Relaxed structures: YSc2In2N5

Biaxial strain was applied to YSc2In2N5 in the (0001) plane. Positive strain is tensile. The atoms and the rest of the lattice relaxed, so that the only stress is the imposed one.

YSc2In2N5 (R3m), relaxed in PBEsol (VASP):
{"group": "R3m", "cell": {"a": 3.294, "c": 39.416}, "sites": [["In", "3a", 0, 0, 0.3981], ["In", "3a", 0, 0, 0.6007], ["N", "3a", 0, 0, 0.0986], ["N", "3a", 0, 0, 0.3015], ["N", "3a", 0, 0, 0.5029], ["N", "3a", 0, 0, 0.6967], ["N", "3a", 0, 0, 0.8994], ["Sc", "3a", 0, 0, 0.2024], ["Sc", "3a", 0, 0, 0.9994], ["Y", "3a", 0, 0, 0.8002]]}

YSc2In2N5 (R3m), -1% biaxial strain in the (0001) plane, relaxed in PBEsol (VASP):
{"group": "R3m", "cell": {"a": 3.261, "c": 39.642}, "sites": [["In", "3a", 0, 0, 0.3981], ["In", "3a", 0, 0, 0.6007], ["N", "3a", 0, 0, 0.0985], ["N", "3a", 0, 0, 0.3015], ["N", "3a", 0, 0, 0.5029], ["N", "3a", 0, 0, 0.6968], ["N", "3a", 0, 0, 0.8995], ["Sc", "3a", 0, 0, 0.2023], ["Sc", "3a", 0, 0, 0.9994], ["Y", "3a", 0, 0, 0.8003]]}

YSc2In2N5 (R3m), +1% biaxial strain in the (0001) plane, relaxed in PBEsol (VASP):
{"group": "R3m", "cell": {"a": 3.327, "c": 39.193}, "sites": [["In", "3a", 0, 0, 0.3992], ["In", "3a", 0, 0, 0.6019], ["N", "3a", 0, 0, 0.1006], ["N", "3a", 0, 0, 0.3033], ["N", "3a", 0, 0, 0.4972], ["N", "3a", 0, 0, 0.6985], ["N", "3a", 0, 0, 0.9014], ["Sc", "3a", 0, 0, 0.0005], ["Sc", "3a", 0, 0, 0.7976], ["Y", "3a", 0, 0, 0.1998]]}

YSc2In2N5 (R3m), +2% biaxial strain in the (0001) plane, relaxed in PBEsol (VASP):
{"group": "R3m", "cell": {"a": 3.36, "c": 38.97}, "sites": [["In", "3a", 0, 0, 0.3992], ["In", "3a", 0, 0, 0.6018], ["N", "3a", 0, 0, 0.1006], ["N", "3a", 0, 0, 0.3034], ["N", "3a", 0, 0, 0.4973], ["N", "3a", 0, 0, 0.6985], ["N", "3a", 0, 0, 0.9014], ["Sc", "3a", 0, 0, 0.0005], ["Sc", "3a", 0, 0, 0.7975], ["Y", "3a", 0, 0, 0.1998]]}

YSc2In2N5 (R3m), +2% biaxial strain in the (0001) plane, other dimensions held, relaxed in PBEsol (VASP):
{"group": "R3m", "cell": {"a": 3.36, "c": 39.416}, "sites": [["In", "3a", 0, 0, 0.3992], ["In", "3a", 0, 0, 0.6018], ["N", "3a", 0, 0, 0.1007], ["N", "3a", 0, 0, 0.3033], ["N", "3a", 0, 0, 0.4973], ["N", "3a", 0, 0, 0.6985], ["N", "3a", 0, 0, 0.9013], ["Sc", "3a", 0, 0, 0.0005], ["Sc", "3a", 0, 0, 0.7976], ["Y", "3a", 0, 0, 0.1998]]}
